Relaxed structures: Cd4ZnS3Se2

The amount of Al in Cd4ZnS3Se2 was varied, by putting it in place of one Cd atom (site 2 of 4) in cells of 30 and 10 atoms. In each cell the atoms and the lattice relaxed.

Cd4ZnS3Se2 (R3m), relaxed in WC (SIESTA):
{"group": "R3m", "cell": {"a": 4.095, "c": 50.878}, "sites": [["Cd", "3a", 0, 0, 0.3968], ["Cd", "3a", 0, 0, 0.5982], ["Cd", "3a", 0, 0, 0.802], ["Cd", "3a", 0, 0, 0.9976], ["S", "3a", 0, 0, 0.3477], ["S", "3a", 0, 0, 0.5487], ["S", "3a", 0, 0, 0.9483], ["Se", "3a", 0, 0, 0.1559], ["Se", "3a", 0, 0, 0.7508], ["Zn", "3a", 0, 0, 0.204]]}

Al substituting for Cd (site 2 of 4) in Cd4ZnS3Se2 (R3m), 8.33% Al, spin-polarized, relaxed in PBEsol (VASP):
30
Lattice="-0.0004 -7.1504 -0.0031 -6.1899 -3.5755 -0.0013 0.0008 2.3762 -16.8453" pbc="T T T"
S -2.027 -5.94 -16.172
S -4.127 -2.431 -16.153
S -0.037 -2.365 -16.171
Cd -2.053 -5.956 -13.644
Cd -4.128 -2.399 -13.618
Cd -0.012 -2.382 -13.642
Se -4.127 -7.148 -12.625
Se -2.058 -3.583 -12.588
Se -0.006 -0.008 -12.587
Cd -4.128 -7.123 -10.007
Cd -2.038 -3.593 -9.972
Cd -0.028 -0.018 -9.97
Se -6.158 -8.358 -8.946
Se -4.127 -4.748 -8.945
Se -2.097 -1.208 -8.943
Zn -4.124 -4.816 -6.517
Zn -0.031 -4.753 -6.516
Zn -2.029 -1.179 -6.514
S -2.06 -5.966 -5.961
S 0.001 -2.39 -5.959
S -4.124 -2.393 -5.783
Cd -2.062 -5.96 -3.452
Al -4.125 -2.387 -3.493
Cd 0 -2.386 -3.45
S -4.125 -7.366 -2.713
S -6.003 -3.472 -2.708
S -2.248 -3.472 -2.707
Cd -4.128 -7.195 -0.122
Cd -6.141 -3.547 -0.116
Cd -2.114 -3.546 -0.115

Al substituting for Cd (site 2 of 4) in Cd4ZnS3Se2 (R3m), 8.33% Al, spin-polarized, relaxed in WC (SIESTA):
30
Lattice="-0.0004 -7.122 -0.0047 -6.1659 -3.5613 -0.0021 0.0008 2.3629 -16.8011" pbc="T T T"
S -2.018 -5.919 -16.137
S -4.109 -2.423 -16.111
S -0.035 -2.358 -16.135
Cd -2.039 -5.937 -13.623
Cd -4.108 -2.402 -13.59
Cd -0.012 -2.375 -13.62
Se -4.108 -7.125 -12.609
Se -2.044 -3.576 -12.555
Se -0.005 -0.015 -12.552
Cd -4.112 -7.094 -10.001
Cd -2.028 -3.581 -9.944
Cd -0.03 -0.02 -9.942
Se -6.129 -8.324 -8.915
Se -4.112 -4.734 -8.914
Se -2.095 -1.202 -8.91
Zn -4.112 -4.8 -6.474
Zn -0.032 -4.736 -6.473
Zn -2.024 -1.172 -6.471
S -2.054 -5.942 -5.946
S -0.003 -2.381 -5.944
S -4.112 -2.385 -5.803
Al -4.111 -2.377 -3.496
Cd -2.054 -5.938 -3.439
Cd -0.003 -2.377 -3.437
S -4.111 -7.317 -2.703
S -5.997 -3.469 -2.696
S -2.225 -3.469 -2.697
Cd -4.11 -7.159 -0.13
Cd -6.118 -3.533 -0.122
Cd -2.102 -3.533 -0.123

Al substituting for Cd (site 2 of 4) in Cd4ZnS3Se2 (R3m), 25% Al, relaxed in PBEsol (VASP):
10
Lattice="2.0628 3.5728 0 2.0624 -3.5726 0.0001 -2.0632 -1.1907 -16.4253" pbc="T T T"
S -0.001 -2.381 -15.856
Cd -0.001 -2.381 -13.333
Se -0.001 0 -12.292
Cd 0 0 -9.68
Se 2.062 -1.191 -8.636
Zn 2.063 -1.191 -6.209
S 2.063 1.191 -5.625
Al 2.062 1.191 -3.31
S 0 0 -2.832
Cd 0 0 -0.246

Al substituting for Cd (site 2 of 4) in Cd4ZnS3Se2 (R3m), 25% Al, relaxed in WC (SIESTA):
10
Lattice="2.0647 3.5762 0 2.0642 -3.5759 0.0002 -2.0652 -1.1918 -16.2923" pbc="T T T"
S -0.003 -2.383 -15.741
Cd -0.004 -2.382 -13.228
Se -0.003 0.002 -12.204
Cd 0.002 -0.001 -9.598
Se 2.066 -1.193 -8.565
Zn 2.065 -1.192 -6.12
S 2.066 1.191 -5.606
Al 2.066 1.191 -3.264
S 0.001 -0.001 -2.819
Cd -0.002 0.001 -0.242
